Relaxed structures: In2Al3P4Sb

In In2Al3P4Sb, every P atom was replaced by N or As. Each began in the structure of In2Al3P4Sb, and the atoms and the lattice relaxed within its symmetry.

In2Al3P4Sb (R3m), relaxed in r2SCAN (our DFT code):
{"group": "R3m", "cell": {"a": 4.089, "c": 50.257}, "sites": [["Al", "3a", 0, 0, 0.0019], ["Al", "3a", 0, 0, 0.2004], ["Al", "3a", 0, 0, 0.5948], ["In", "3a", 0, 0, 0.4001], ["In", "3a", 0, 0, 0.8022], ["P", "3a", 0, 0, 0.1535], ["P", "3a", 0, 0, 0.349], ["P", "3a", 0, 0, 0.5476], ["P", "3a", 0, 0, 0.7515], ["Sb", "3a", 0, 0, 0.949]]}

In2Al3N4Sb (R3m), unstable to distortion according to a learned potential, relaxed in PBEsol (our DFT code):
{"group": "R3m", "cell": {"a": 3.274, "c": 49.502}, "sites": [["Al", "3a", 0, 0, 0.4279], ["Al", "3a", 0, 0, 0.8108], ["Al", "3a", 0, 0, 0.983], ["In", "3a", 0, 0, 0.1996], ["In", "3a", 0, 0, 0.5941], ["N", "3a", 0, 0, 0.2427], ["N", "3a", 0, 0, 0.4663], ["N", "3a", 0, 0, 0.6385], ["N", "3a", 0, 0, 0.8484], ["Sb", "3a", 0, 0, 0.0386]]}

In2Al3N4Sb (R3m), unstable to distortion according to a learned potential, relaxed in LDA (VASP):
{"group": "R3m", "cell": {"a": 3.254, "c": 49.183}, "sites": [["Al", "3a", 0, 0, 0.4279], ["Al", "3a", 0, 0, 0.8109], ["Al", "3a", 0, 0, 0.9829], ["In", "3a", 0, 0, 0.1997], ["In", "3a", 0, 0, 0.5941], ["N", "3a", 0, 0, 0.2428], ["N", "3a", 0, 0, 0.4663], ["N", "3a", 0, 0, 0.6384], ["N", "3a", 0, 0, 0.8485], ["Sb", "3a", 0, 0, 0.0386]]}

In2Al3N4Sb (R3m), unstable to distortion according to a learned potential, relaxed in HSE06 (our DFT code):
{"group": "R3m", "cell": {"a": 3.275, "c": 49.616}, "sites": [["Al", "3a", 0, 0, 0.4287], ["Al", "3a", 0, 0, 0.8113], ["Al", "3a", 0, 0, 0.9826], ["In", "3a", 0, 0, 0.1997], ["In", "3a", 0, 0, 0.5938], ["N", "3a", 0, 0, 0.2427], ["N", "3a", 0, 0, 0.4668], ["N", "3a", 0, 0, 0.6379], ["N", "3a", 0, 0, 0.8488], ["Sb", "3a", 0, 0, 0.0378]]}

In2Al3As4Sb (R3m), relaxed in r2SCAN (our DFT code):
{"group": "R3m", "cell": {"a": 4.205, "c": 51.62}, "sites": [["Al", "3a", 0, 0, 0.0005], ["Al", "3a", 0, 0, 0.2012], ["Al", "3a", 0, 0, 0.5965], ["As", "3a", 0, 0, 0.1538], ["As", "3a", 0, 0, 0.348], ["As", "3a", 0, 0, 0.5488], ["As", "3a", 0, 0, 0.7511], ["In", "3a", 0, 0, 0.3993], ["In", "3a", 0, 0, 0.802], ["Sb", "3a", 0, 0, 0.9488]]}

In2Al3As4Sb (R3m), relaxed in LDA (VASP):
{"group": "R3m", "cell": {"a": 4.17, "c": 51.124}, "sites": [["Al", "3a", 0, 0, 0.4035], ["Al", "3a", 0, 0, 0.7989], ["Al", "3a", 0, 0, 0.9992], ["As", "3a", 0, 0, 0.249], ["As", "3a", 0, 0, 0.4514], ["As", "3a", 0, 0, 0.6518], ["As", "3a", 0, 0, 0.8466], ["In", "3a", 0, 0, 0.1981], ["In", "3a", 0, 0, 0.6005], ["Sb", "3a", 0, 0, 0.051]]}

In2Al3As4Sb (R3m), relaxed in HSE06 (our DFT code):
{"group": "R3m", "cell": {"a": 4.206, "c": 51.606}, "sites": [["Al", "3a", 0, 0, 0.0004], ["Al", "3a", 0, 0, 0.2012], ["Al", "3a", 0, 0, 0.5966], ["As", "3a", 0, 0, 0.1537], ["As", "3a", 0, 0, 0.348], ["As", "3a", 0, 0, 0.5488], ["As", "3a", 0, 0, 0.7511], ["In", "3a", 0, 0, 0.3994], ["In", "3a", 0, 0, 0.8021], ["Sb", "3a", 0, 0, 0.9488]]}

In2Al3As4Sb (R3m), held on the lattice of In2Al3P4Sb, relaxed in r2SCAN (our DFT code):
{"group": "R3m", "cell": {"a": 4.089, "c": 50.261}, "sites": [["Al", "3a", 0, 0, 0.0007], ["Al", "3a", 0, 0, 0.2015], ["Al", "3a", 0, 0, 0.5964], ["As", "3a", 0, 0, 0.154], ["As", "3a", 0, 0, 0.3477], ["As", "3a", 0, 0, 0.5486], ["As", "3a", 0, 0, 0.7511], ["In", "3a", 0, 0, 0.399], ["In", "3a", 0, 0, 0.8019], ["Sb", "3a", 0, 0, 0.9491]]}

In2Al3As4Sb (R3m), held on the lattice of In2Al3P4Sb, relaxed in PBEsol (our DFT code):
{"group": "R3m", "cell": {"a": 4.076, "c": 50.062}, "sites": [["Al", "3a", 0, 0, 0.0008], ["Al", "3a", 0, 0, 0.2015], ["Al", "3a", 0, 0, 0.5964], ["As", "3a", 0, 0, 0.1539], ["As", "3a", 0, 0, 0.3477], ["As", "3a", 0, 0, 0.5485], ["As", "3a", 0, 0, 0.7511], ["In", "3a", 0, 0, 0.399], ["In", "3a", 0, 0, 0.8019], ["Sb", "3a", 0, 0, 0.9492]]}

In2Al3As4Sb (R3m), held on the lattice of In2Al3P4Sb, relaxed in LDA (VASP):
{"group": "R3m", "cell": {"a": 4.052, "c": 49.751}, "sites": [["Al", "3a", 0, 0, 0.4037], ["Al", "3a", 0, 0, 0.7986], ["Al", "3a", 0, 0, 0.999], ["As", "3a", 0, 0, 0.2489], ["As", "3a", 0, 0, 0.4516], ["As", "3a", 0, 0, 0.6521], ["As", "3a", 0, 0, 0.8463], ["In", "3a", 0, 0, 0.1982], ["In", "3a", 0, 0, 0.6009], ["Sb", "3a", 0, 0, 0.0507]]}

In2Al3As4Sb (R3m), held on the lattice of In2Al3P4Sb, relaxed in HSE06 (our DFT code):
{"group": "R3m", "cell": {"a": 4.085, "c": 50.203}, "sites": [["Al", "3a", 0, 0, 0.0006], ["Al", "3a", 0, 0, 0.2015], ["Al", "3a", 0, 0, 0.5965], ["As", "3a", 0, 0, 0.1539], ["As", "3a", 0, 0, 0.3477], ["As", "3a", 0, 0, 0.5486], ["As", "3a", 0, 0, 0.7511], ["In", "3a", 0, 0, 0.399], ["In", "3a", 0, 0, 0.8019], ["Sb", "3a", 0, 0, 0.9491]]}
